Relaxed structures: TiTaRu2

In TiTaRu2, every Ta atom was replaced by Nb, Mo or W. Each began in the structure of TiTaRu2, and the atoms and the lattice relaxed within its symmetry.

TiMoRu2 (P4/mmm), held on the lattice of TiTaRu2, relaxed in PBEsol (GPAW):
{"group": "P4/mmm", "cell": {"a": 3.064, "c": 6.3}, "sites": [["Mo", "1a", 0, 0, 0], ["Ru", "2h", 0.5, 0.5, 0.265], ["Ti", "1b", 0, 0, 0.5]]}
